Relaxed structures: LaAlGe

In LaAlGe, every La atom was replaced by Y or Ba. Each began in the structure of LaAlGe, and the atoms and the lattice relaxed within its symmetry.

LaAlGe (I41md), relaxed in PBE (CP2K):
{"group": "I4_1md", "cell": {"a": 4.387, "c": 14.881}, "sites": [["Al", "4a", 0, 0, 0.833], ["Ge", "4a", 0, 0, 0.6661], ["La", "4a", 0, 0, 0.2494]]}

YAlGe (I41md), relaxed in PBEsol (VASP):
{"group": "I4_1md", "cell": {"a": 4.097, "c": 14.576}, "sites": [["Al", "4a", 0, 0, 0.8324], ["Ge", "4a", 0, 0, 0.6681], ["Y", "4a", 0, 0, 0.2479]]}

BaAlGe (I41md), relaxed in PBEsol (VASP):
{"group": "I4_1md", "cell": {"a": 4.614, "c": 15.253}, "sites": [["Al", "4a", 0, 0, 0.8323], ["Ba", "4a", 0, 0, 0.25], ["Ge", "4a", 0, 0, 0.6662]]}

YAlGe (I41md), held on the lattice of LaAlGe, relaxed in PBEsol (VASP):
{"group": "I4_1md", "cell": {"a": 4.309, "c": 14.74}, "sites": [["Al", "4a", 0, 0, 0.8331], ["Ge", "4a", 0, 0, 0.6664], ["Y", "4a", 0, 0, 0.249]]}
